Relaxed structures: BaZrP2O8

In BaZrP2O8, one O atom in 24 (site 3 of 3) was replaced by N or F. All runs used one cell of 36 atoms, in which the atoms and the lattice relaxed.

BaZrP2O8 (C2/m), relaxed in r2SCAN+D3(BJ):
{"group": "C2/m", "cell": {"a": 8.466, "b": 5.328, "c": 7.88, "beta": 93.78}, "sites": [["Ba", "2a", 0, 0, 0], ["O", "4i", 0.187, 0.5, 0.1007], ["O", "4i", 0.2328, 0, 0.5802], ["O", "8j", 0.0303, 0.2644, 0.3076], ["P", "4i", 0.1329, 0.5, 0.2794], ["Zr", "2c", 0, 0, 0.5]]}

BaZrP2O8 (C2/m), relaxed in r2SCAN50:
{"group": "C2/m", "cell": {"a": 8.529, "b": 5.272, "c": 7.866, "beta": 93.11}, "sites": [["Ba", "2a", 0, 0, 0], ["O", "4i", 0.1873, 0.5, 0.1003], ["O", "4i", 0.2262, 0, 0.5885], ["O", "8j", 0.0387, 0.2647, 0.3109], ["P", "4i", 0.1381, 0.5, 0.2792], ["Zr", "2c", 0, 0, 0.5]]}

N substituting for O (site 3 of 3) in BaZrP2O8 (C2/m), 1 in 24, spin-polarized, relaxed in HSE06:
36
Lattice="-0.3758 -0.0173 7.9297 8.7099 0.014 0.0808 -4.3414 8.0101 -0.0575" pbc="T T T"
Ba -0.005 5.153 -0.011
Ba 4.501 2.686 0.12
O 5.911 0.361 0.798
O -2.75 5.024 0.764
O 1.77 2.85 0.852
P 5.503 0.121 2.231
P 1.191 2.691 2.235
P 5.493 5.27 2.261
O 0.388 1.37 2.354
O 4.678 6.582 2.367
N 0.346 6.727 2.377
O 0.226 3.868 2.52
O 4.565 1.265 2.667
O 4.592 4.093 2.695
O 6.714 0.033 3.159
O -2.061 5.366 3.182
O 2.243 2.677 3.35
Zr -4.444 7.98 3.792
Zr -0.194 5.338 3.959
Zr 4.095 2.67 4.143
O -2.594 7.992 4.579
O 1.702 5.358 4.673
O 5.984 2.67 4.907
O -0.633 1.379 5.293
O 3.777 6.571 5.318
O -0.636 3.887 5.41
O -0.66 6.721 5.47
O 3.653 1.231 5.609
O 3.614 4.083 5.619
P -1.465 2.617 5.692
P 2.826 5.416 5.714
P -1.556 7.962 5.715
O 2.327 5.637 7.12
O -2.169 7.905 7.085
O 6.935 2.57 7.251
Ba 8.189 0.01 7.918

N substituting for O (site 3 of 3) in BaZrP2O8 (C2/m), 1 in 24, spin-polarized, relaxed in PBEsol:
36
Lattice="-0.3584 -0.034 7.8196 8.6546 -0.0077 0.0964 -4.334 8.0355 -0.0829" pbc="T T T"
Ba 4.385 2.632 0.059
Ba 0.191 5.315 0.125
O 1.324 8.01 0.592
O -2.577 5.054 0.692
O 1.719 3.044 0.836
P 5.408 0.027 2.178
O 0.416 1.361 2.225
P 1.155 2.737 2.212
P 5.482 5.269 2.162
O 4.663 6.596 2.232
O 4.582 1.311 2.48
O 4.527 4.091 2.525
O 0.13 3.838 2.603
N 0.288 6.754 2.637
O 6.716 0.039 2.994
O -2.117 5.364 3.198
O 2.231 2.669 3.318
Zr -4.382 8.011 3.656
Zr 4.126 2.668 4.007
Zr -0.289 5.308 4.041
O -2.541 8 4.442
O 6.029 2.68 4.704
O 1.633 5.31 4.715
O -0.553 1.393 5.167
O 3.741 6.578 5.172
O 3.763 1.189 5.443
O 3.669 4.068 5.496
P -1.476 2.563 5.63
O -0.667 3.887 5.588
P 2.856 5.389 5.646
O -0.752 6.694 5.588
P 2.783 -0.003 5.72
O 2.109 0.195 7.06
O 6.693 2.262 7.136
O 2.475 5.599 7.103
Ba 8.093 -0.033 7.787

N substituting for O (site 3 of 3) in BaZrP2O8 (C2/m), 1 in 24, spin-polarized, relaxed in r2SCAN:
36
Lattice="-0.4222 -0.0279 7.9051 8.6135 0.0046 0.025 -4.3018 8.0356 -0.0408" pbc="T T T"
Ba 4.336 2.657 0.008
Ba 0.14 5.293 0.09
O 5.742 0.029 0.715
O -2.63 5.147 0.769
O 1.64 2.96 0.853
P 5.368 0.051 2.183
P 1.092 2.716 2.242
P 5.398 5.302 2.175
O 0.335 1.362 2.307
O 4.555 6.602 2.287
O 4.497 1.302 2.453
O 4.475 4.097 2.497
O 0.097 3.845 2.605
N 0.225 6.766 2.586
O 6.586 0.051 3.111
O 2.171 2.674 3.333
O -2.163 5.369 3.273
Zr -4.413 8.009 3.791
Zr 4.085 2.674 3.995
Zr -0.299 5.315 4.057
O -2.541 8.012 4.538
O 6.004 2.688 4.669
O 1.646 5.34 4.678
O -0.574 1.397 5.287
O 3.722 6.585 5.269
O 3.743 1.194 5.445
O 3.641 4.079 5.488
O -0.661 3.892 5.595
O -0.723 6.71 5.609
P 2.781 0.003 5.735
P -1.487 2.586 5.686
P 2.821 5.386 5.662
O 2.156 0.178 7.096
O 6.628 2.381 7.122
O 2.391 5.532 7.104
Ba 8.044 -0.022 7.825

N substituting for O (site 3 of 3) in BaZrP2O8 (C2/m), 1 in 24, spin-polarized, relaxed in r2SCAN+D3(BJ):
36
Lattice="-0.4638 -0.0113 7.8878 8.503 0.0175 -0.0261 -4.2349 8.0124 0.0021" pbc="T T T"
Ba 4.331 2.665 0.036
O 5.829 0.288 0.773
O 1.62 2.798 0.826
O -2.729 5.168 0.786
P 5.291 0.107 2.175
P 1.035 2.677 2.213
P 5.251 5.313 2.171
O 4.389 6.595 2.318
O 0.232 1.357 2.353
N 0.215 6.735 2.37
O 4.312 1.266 2.485
O 0.069 3.861 2.47
O 4.368 4.088 2.511
O 6.395 0.072 3.237
O 2.066 2.686 3.349
O -2.155 5.386 3.27
Zr -0.242 5.331 3.943
Zr -4.401 7.981 3.886
Zr 3.977 2.674 4.011
O 1.703 5.365 4.539
O 1.733 0.005 4.572
O 5.922 2.708 4.607
O 3.724 6.568 5.34
O -0.599 1.375 5.372
O -0.558 3.881 5.444
O 3.681 1.22 5.498
O 3.574 4.068 5.527
O -0.618 6.706 5.5
P 2.763 5.388 5.648
P -1.449 2.636 5.664
P -1.464 7.989 5.71
O 2.208 5.538 7.044
O 2.178 -0.004 7.094
O 6.579 2.626 7.073
Ba 3.732 8.015 7.796
Ba -0.48 5.182 7.878

F substituting for O (site 3 of 3) in BaZrP2O8 (C2/m), 1 in 24, spin-polarized, relaxed in HSE06:
36
Lattice="-0.3901 0.0163 8.0307 8.7191 -0.025 0.0651 -4.3832 7.9674 -0.0176" pbc="T T T"
Ba 0.185 0.033 0.022
Ba 0.12 5.205 0.044
O 1.383 2.568 0.754
O -2.734 5.584 0.779
O 1.809 7.667 0.898
P 1.091 2.668 2.241
P 5.661 0.051 2.255
O 4.812 1.307 2.326
P 5.504 5.401 2.268
O 4.692 4.09 2.439
O 0.365 3.987 2.515
F 0.188 6.852 2.511
O 4.571 6.592 2.621
O 0.207 1.46 2.651
O 2.38 2.599 3.079
O -2.083 5.41 3.224
O 2.195 7.899 3.418
Zr 4.23 2.67 3.928
Zr -0.179 0.018 4.099
Zr -0.321 5.18 4.229
O 6.101 2.667 4.706
O 1.632 5.292 4.842
O -2.722 7.962 4.848
O 3.808 1.155 5.268
O 3.708 4.031 5.383
O -0.72 1.384 5.58
O 3.658 6.528 5.606
P 2.869 0.056 5.827
P 2.822 5.243 5.787
O -0.826 6.658 5.814
P -1.668 2.586 5.85
O -0.824 3.879 5.87
O 2.434 0.441 7.225
O 6.354 2.379 7.235
O 2.421 5.071 7.236
Ba 3.759 2.734 7.967

F substituting for O (site 3 of 3) in BaZrP2O8 (C2/m), 1 in 24, spin-polarized, relaxed in PBEsol:
36
Lattice="-0.3894 -0.0011 7.8709 8.6341 -0.0243 0.0612 -4.3395 8.0337 -0.0329" pbc="T T T"
Ba 0.087 5.251 0.045
Ba -4.126 8.018 0.014
O 1.331 2.661 0.661
O -2.614 5.657 0.747
O 1.768 7.654 0.835
P 5.57 0.03 2.201
O 4.71 1.291 2.228
P 1.036 2.671 2.159
P 5.449 5.441 2.206
O 4.655 4.102 2.314
O 0.183 1.416 2.51
O 0.25 3.967 2.501
O 4.482 6.621 2.523
F 0.108 6.883 2.479
O 2.328 2.626 3.009
O -2.102 5.45 3.246
O 2.12 7.961 3.383
Zr 4.2 2.694 3.824
Zr -0.193 0.011 4.032
Zr -0.302 5.218 4.139
O 6.104 2.673 4.537
O 1.664 5.331 4.639
O 1.681 0.007 4.752
O 3.797 1.225 5.259
O 3.726 4.071 5.293
O -0.71 1.363 5.571
O 3.637 6.585 5.552
O -0.704 6.74 5.604
P 2.883 0.058 5.729
P -1.63 2.611 5.734
O -0.71 3.887 5.678
P 2.809 5.28 5.668
O 6.273 2.557 7.117
O 2.323 5.075 7.097
O 2.441 0.324 7.163
Ba 3.669 2.735 7.773

F substituting for O (site 3 of 3) in BaZrP2O8 (C2/m), 1 in 24, spin-polarized, relaxed in r2SCAN:
36
Lattice="-0.452 0.0038 8.025 8.6114 -0.0342 -0.0073 -4.3375 7.9758 0.006" pbc="T T T"
Ba 0.119 5.259 0.063
O 1.431 2.608 0.759
O -2.727 5.497 0.79
O 1.678 7.67 0.879
P 5.5 0.039 2.226
P 1.028 2.672 2.223
P 5.362 5.363 2.2
O 4.645 1.292 2.304
O 4.522 4.068 2.39
O 0.114 1.45 2.541
O 0.273 3.984 2.48
O 4.44 6.581 2.5
F 0.068 6.838 2.505
O 2.237 2.584 3.174
O -2.152 5.39 3.272
O 2.082 7.886 3.411
Zr 4.131 2.665 3.923
Zr -0.185 0.025 4.045
Zr -0.358 5.16 4.223
O 6.038 2.649 4.633
O -2.651 7.958 4.747
O 1.62 5.275 4.76
O 3.77 1.174 5.329
O 3.685 4.046 5.399
O -0.64 1.402 5.549
O 3.619 6.551 5.538
P 2.782 5.268 5.746
P 2.817 0.038 5.797
O -0.802 6.66 5.805
P -1.623 2.57 5.852
O -0.818 3.891 5.899
O 2.297 0.374 7.181
O 6.309 2.291 7.168
O 2.353 5.148 7.195
Ba 3.675 2.718 7.916
Ba -0.342 0.035 8.019

F substituting for O (site 3 of 3) in BaZrP2O8 (C2/m), 1 in 24, spin-polarized, relaxed in r2SCAN+D3(BJ):
36
Lattice="-0.4731 0.0013 7.9884 8.5009 -0.038 -0.0359 -4.2854 7.9768 0.0177" pbc="T T T"
Ba 0.107 5.272 0.071
O 1.428 2.607 0.763
O -2.7 5.475 0.795
O 1.622 7.67 0.875
P 5.385 0.038 2.207
P 0.98 2.667 2.212
P 5.251 5.351 2.167
O 4.54 1.297 2.278
O 4.399 4.063 2.348
O 4.333 6.576 2.443
O 0.058 1.443 2.499
O 0.214 3.975 2.452
F -0.006 6.848 2.487
O 2.151 2.577 3.21
O -2.182 5.379 3.294
O 2.003 7.878 3.414
Zr 4.061 2.67 3.9
Zr -0.189 0.023 4.014
Zr -0.366 5.16 4.202
O 5.983 2.642 4.568
O 1.625 5.267 4.676
O -2.59 7.945 4.685
O 3.734 1.189 5.325
O 3.67 4.054 5.386
O -0.592 1.405 5.524
O 3.587 6.558 5.507
P 2.751 5.273 5.702
P 2.791 0.032 5.758
P -1.582 2.566 5.825
O -0.754 6.668 5.781
O -0.786 3.89 5.882
O 2.238 0.345 7.134
O 6.235 2.272 7.108
O 2.288 5.162 7.14
Ba 3.607 2.712 7.861
Ba -0.383 0.034 7.977

F substituting for O (site 3 of 3) in BaZrP2O8 (C2/m), 1 in 24, spin-polarized, relaxed in r2SCAN50:
36
Lattice="-0.4181 0.0094 7.9692 8.5791 -0.0323 0.0274 -4.3197 7.9005 -0.0058" pbc="T T T"
Ba 0.11 5.185 0.059
O 1.401 2.572 0.762
O -2.72 5.467 0.774
O 1.691 7.604 0.891
P 5.51 0.039 2.235
P 1.047 2.644 2.218
P 5.368 5.325 2.208
O 4.672 1.279 2.324
O 4.554 4.039 2.402
O 0.308 3.935 2.484
O 4.453 6.517 2.524
F 0.131 6.786 2.511
O 0.164 1.437 2.568
O 2.276 2.566 3.11
O -2.107 5.358 3.205
O 2.119 7.82 3.377
Zr 4.134 2.645 3.905
Zr -0.172 0.011 4.03
Zr -0.34 5.138 4.194
O 6.01 2.632 4.646
O 1.62 5.243 4.768
O -2.646 7.886 4.751
O 3.748 1.161 5.277
O 3.657 4.005 5.36
O -0.663 1.383 5.496
O 3.611 6.478 5.521
P 2.779 5.214 5.723
P 2.813 0.049 5.771
P -1.616 2.549 5.802
O -0.807 3.839 5.84
O -0.801 6.612 5.774
O 2.323 0.401 7.141
O 6.295 2.284 7.139
O 2.369 5.085 7.156
Ba 3.683 2.698 7.886
Ba -0.3 0.049 7.965
